Relaxed structures: TiN

Superlattices of TiN and VN were built with (111) interfaces. Each has n planes of Ti and then n of V, and n was varied. Each stands free: its atoms and lattice relaxed, so the two kinds of layer share one in-plane lattice. The two pure crystals are given unstrained, in the same structure.

TiN (Fm-3m), relaxed in r2SCAN (VASP):
{"group": "Fm-3m", "cell": {"a": 4.24}, "sites": [["N", "4b", 0, 0, 0.5], ["Ti", "4a", 0, 0, 0]]}

TiN (Fm-3m), relaxed in LAK (VASP):
{"group": "Fm-3m", "cell": {"a": 4.278}, "sites": [["N", "4b", 0, 0, 0.5], ["Ti", "4a", 0, 0, 0]]}

TiVN2 (R-3m), 1 + 1 superlattice, unstable to distortion according to a learned potential, relaxed in r2SCAN (VASP):
{"group": "R-3m", "cell": {"a": 2.955, "c": 14.4}, "sites": [["N", "6c", 0, 0, 0.2507], ["Ti", "3b", 0, 0, 0.5], ["V", "3a", 0, 0, 0]]}

TiVN2 (R-3m), 1 + 1 superlattice, unstable to distortion according to a learned potential, relaxed in PBEsol (VASP):
{"group": "R-3m", "cell": {"a": 2.932, "c": 14.29}, "sites": [["N", "6c", 0, 0, 0.2512], ["Ti", "3b", 0, 0, 0.5], ["V", "3a", 0, 0, 0]]}

TiVN2 (R-3m), 1 + 1 superlattice, unstable to distortion according to a learned potential, relaxed in LAK (VASP):
{"group": "R-3m", "cell": {"a": 2.982, "c": 14.545}, "sites": [["N", "6c", 0, 0, 0.2504], ["Ti", "3b", 0, 0, 0.5], ["V", "3a", 0, 0, 0]]}

TiVN2 (R-3m), 2 + 2 superlattice, unstable to distortion according to a learned potential, relaxed in r2SCAN (VASP):
{"group": "R-3m", "cell": {"a": 2.956, "c": 28.809}, "sites": [["N", "3a", 0, 0, 0], ["N", "3b", 0, 0, 0.5], ["N", "6c", 0, 0, 0.2519], ["Ti", "6c", 0, 0, 0.1228], ["V", "6c", 0, 0, 0.3751]]}

TiVN2 (R-3m), 2 + 2 superlattice, unstable to distortion according to a learned potential, relaxed in PBEsol (VASP):
{"group": "R-3m", "cell": {"a": 2.932, "c": 28.608}, "sites": [["N", "3a", 0, 0, 0], ["N", "3b", 0, 0, 0.5], ["N", "6c", 0, 0, 0.2522], ["Ti", "6c", 0, 0, 0.123], ["V", "6c", 0, 0, 0.375]]}

TiVN2 (P-3m1), 3 + 3 superlattice, unstable to distortion according to a learned potential, relaxed in r2SCAN (VASP):
{"group": "P-3m1", "cell": {"a": 2.955, "c": 14.418}, "sites": [["N", "2c", 0, 0, 0.2436], ["N", "2d", "1/3", "2/3", 0.4139], ["N", "2d", "1/3", "2/3", 0.9195], ["Ti", "1b", 0, 0, 0.5], ["Ti", "2d", "1/3", "2/3", 0.6716], ["V", "1a", 0, 0, 0], ["V", "2d", "1/3", "2/3", 0.1623]]}

TiVN2 (P-3m1), 3 + 3 superlattice, unstable to distortion according to a learned potential, relaxed in PBEsol (VASP):
{"group": "P-3m1", "cell": {"a": 2.931, "c": 14.313}, "sites": [["N", "2c", 0, 0, 0.243], ["N", "2d", "1/3", "2/3", 0.4139], ["N", "2d", "1/3", "2/3", 0.9195], ["Ti", "1b", 0, 0, 0.5], ["Ti", "2d", "1/3", "2/3", 0.6714], ["V", "1a", 0, 0, 0], ["V", "2d", "1/3", "2/3", 0.1626]]}

TiVN2 (R-3m), 4 + 4 superlattice, unstable to distortion according to a learned potential, relaxed in r2SCAN (VASP):
{"group": "R-3m", "cell": {"a": 2.954, "c": 57.681}, "sites": [["N", "3a", 0, 0, 0], ["N", "3b", 0, 0, 0.5], ["N", "6c", 0, 0, 0.1237], ["N", "6c", 0, 0, 0.2522], ["N", "6c", 0, 0, 0.3737], ["Ti", "6c", 0, 0, 0.1879], ["Ti", "6c", 0, 0, 0.4355], ["V", "6c", 0, 0, 0.0611], ["V", "6c", 0, 0, 0.3135]]}

TiVN2 (R-3m), 4 + 4 superlattice, unstable to distortion according to a learned potential, relaxed in PBEsol (VASP):
{"group": "R-3m", "cell": {"a": 2.931, "c": 57.258}, "sites": [["N", "3a", 0, 0, 0], ["N", "3b", 0, 0, 0.5], ["N", "6c", 0, 0, 0.1263], ["N", "6c", 0, 0, 0.2477], ["N", "6c", 0, 0, 0.3763], ["Ti", "6c", 0, 0, 0.0644], ["Ti", "6c", 0, 0, 0.3121], ["V", "6c", 0, 0, 0.1865], ["V", "6c", 0, 0, 0.4388]]}

VN (Fm-3m), unstable to distortion according to a learned potential, relaxed in LAK (VASP):
{"group": "Fm-3m", "cell": {"a": 4.142}, "sites": [["N", "4b", 0, 0, 0.5], ["V", "4a", 0, 0, 0]]}
